Relaxed structures: WMoS3Se

The amount of Bi in WMoS3Se was varied, by putting it in place of one Mo atom in cells of 54 and 24 atoms. In each cell the atoms and the lattice relaxed.

Bi substituting for Mo in WMoS3Se (P3m1), 11.1% Bi, relaxed in PBE+D3(BJ) (GPAW):
{"group": "R3m", "cell": {"a": 9.696, "c": 36.378}, "sites": [["Bi", "3a", 0, 0, 0.9151], ["Mo", "3a", 0, 0, 0.2493], ["Mo", "3a", 0, 0, 0.5826], ["Mo", "18c", 0.0045, 0.3442, 0.9159], ["S", "3a", 0, 0, 0.1277], ["S", "3a", 0, 0, 0.4613], ["S", "3a", 0, 0, 0.7949], ["S", "9b", 0.0802, 0.5401, 0.5384], ["S", "9b", 0.0825, 0.5413, 0.6264], ["S", "9b", 0.1096, 0.2192, 0.2062], ["S", "9b", 0.1097, 0.2194, 0.2923], ["S", "9b", 0.1102, 0.5551, 0.291], ["S", "9b", 0.1103, 0.5552, 0.2075], ["S", "18c", 0.0005, 0.3334, 0.1279], ["Se", "3a", 0, 0, 0.0384], ["Se", "3a", 0, 0, 0.3721], ["Se", "3a", 0, 0, 0.7055], ["Se", "18c", 0.0006, 0.3338, 0.3721], ["W", "9b", 0.1111, 0.2221, 0.7527], ["W", "9b", 0.1111, 0.2222, 0.4192], ["W", "9b", 0.1111, 0.5555, 0.7523]]}

Bi substituting for Mo in WMoS3Se (P3m1), 25% Bi, relaxed in PBE+D3(BJ) (GPAW):
{"group": "P3m1", "cell": {"a": 6.576, "c": 12.048}, "sites": [["Bi", "1c", "2/3", "1/3", 0.746], ["Mo", "3d", 0.1707, 0.3414, 0.7479], ["S", "1a", 0, 0, 0.6243], ["S", "1a", 0, 0, 0.8717], ["S", "1c", "2/3", "1/3", 0.3831], ["S", "3d", 0.0308, 0.5154, 0.8806], ["S", "3d", 0.0333, 0.5166, 0.6146], ["S", "3d", 0.1666, 0.3332, 0.3828], ["Se", "1c", "2/3", "1/3", 0.1167], ["Se", "3d", 0.1665, 0.3331, 0.1169], ["W", "1a", 0, 0, 0.2575], ["W", "3d", 0, 0.5, 0.2574]]}
